Relaxed structures: V8Ta

Biaxial strain was applied to V8Ta in the (001) plane. Positive strain is tensile. The atoms and the rest of the lattice relaxed, so that the only stress is the imposed one.

V8Ta (I4/mmm), -0.75% biaxial strain in the (001) plane, relaxed in r2SCAN (VASP):
{"group": "I4/mmm", "cell": {"a": 9.025, "c": 3.046}, "sites": [["Ta", "2a", 0, 0, 0], ["V", "8h", 0.1745, 0.1745, 0.5], ["V", "8i", 0, 0.3384, 0]]}

V8Ta (I4/mmm), -0.75% biaxial strain in the (001) plane, relaxed in PBEsol (GPAW):
{"group": "I4/mmm", "cell": {"a": 8.963, "c": 3.027}, "sites": [["Ta", "2a", 0, 0, 0], ["V", "8h", 0.1737, 0.1737, 0.5], ["V", "8i", 0, 0.3378, 0]]}

V8Ta (I4/mmm), +0.75% biaxial strain in the (001) plane, relaxed in r2SCAN (VASP):
{"group": "I4/mmm", "cell": {"a": 9.161, "c": 2.999}, "sites": [["Ta", "2a", 0, 0, 0], ["V", "8h", 0.1748, 0.1748, 0.5], ["V", "8i", 0, 0.3387, 0]]}

V8Ta (I4/mmm), +0.75% biaxial strain in the (001) plane, relaxed in PBEsol (GPAW):
{"group": "I4/mmm", "cell": {"a": 9.098, "c": 2.981}, "sites": [["Ta", "2a", 0, 0, 0], ["V", "8h", 0.174, 0.174, 0.5], ["V", "8i", 0, 0.338, 0]]}

V8Ta (I4/mmm), +1.5% biaxial strain in the (001) plane, relaxed in r2SCAN (VASP):
{"group": "I4/mmm", "cell": {"a": 9.229, "c": 2.977}, "sites": [["Ta", "2a", 0, 0, 0], ["V", "8h", 0.1749, 0.1749, 0.5], ["V", "8i", 0, 0.3389, 0]]}

V8Ta (I4/mmm), +1.5% biaxial strain in the (001) plane, relaxed in PBEsol (GPAW):
{"group": "I4/mmm", "cell": {"a": 9.166, "c": 2.959}, "sites": [["Ta", "2a", 0, 0, 0], ["V", "8h", 0.1741, 0.1741, 0.5], ["V", "8i", 0, 0.3381, 0]]}

V8Ta (I4/mmm), +1.5% biaxial strain in the (001) plane, other dimensions held, relaxed in r2SCAN (VASP):
{"group": "I4/mmm", "cell": {"a": 9.229, "c": 3.022}, "sites": [["Ta", "2a", 0, 0, 0], ["V", "8h", 0.175, 0.175, 0.5], ["V", "8i", 0, 0.3391, 0]]}

V8Ta (I4/mmm), +1.5% biaxial strain in the (001) plane, other dimensions held, relaxed in PBEsol (GPAW):
{"group": "I4/mmm", "cell": {"a": 9.166, "c": 3.004}, "sites": [["Ta", "2a", 0, 0, 0], ["V", "8h", 0.1741, 0.1741, 0.5], ["V", "8i", 0, 0.3382, 0]]}
